Relaxed structures: BiRuO3

In BiRuO3, every Ru atom was replaced by Sc, Ti or Fe. Each began in the structure of BiRuO3, and the atoms and the lattice relaxed within its symmetry.

BiRuO3 (R3m), unstable to distortion according to a learned potential, relaxed in r2SCAN (VASP):
{"group": "R3m", "cell": {"a": 5.742, "c": 6.903}, "sites": [["Bi", "3a", 0, 0, 0.5192], ["O", "9b", 0.0278, 0.5139, 0.4184], ["Ru", "3a", 0, 0, 0.9527]]}

BiScO3 (R3m), unstable to distortion according to a learned potential, relaxed in r2SCAN (VASP):
{"group": "R3m", "cell": {"a": 5.858, "c": 7.45}, "sites": [["Bi", "3a", 0, 0, 0.5443], ["O", "9b", 0.0244, 0.5122, 0.4097], ["Sc", "3a", 0, 0, 0.9537]]}

BiTiO3 (R3m), unstable to distortion according to a learned potential, relaxed in r2SCAN (VASP):
{"group": "R3m", "cell": {"a": 5.618, "c": 6.971}, "sites": [["Bi", "3a", 0, 0, 0.5053], ["O", "9b", 0.0117, 0.5058, 0.4248], ["Ti", "3a", 0, 0, 0.9474]]}

BiScO3 (R3m), held on the lattice of BiRuO3, relaxed in r2SCAN (VASP):
{"group": "R3m", "cell": {"a": 5.742, "c": 6.903}, "sites": [["Bi", "3a", 0, 0, 0.5244], ["O", "9b", 0.0282, 0.5141, 0.414], ["Sc", "3a", 0, 0, 0.9609]]}
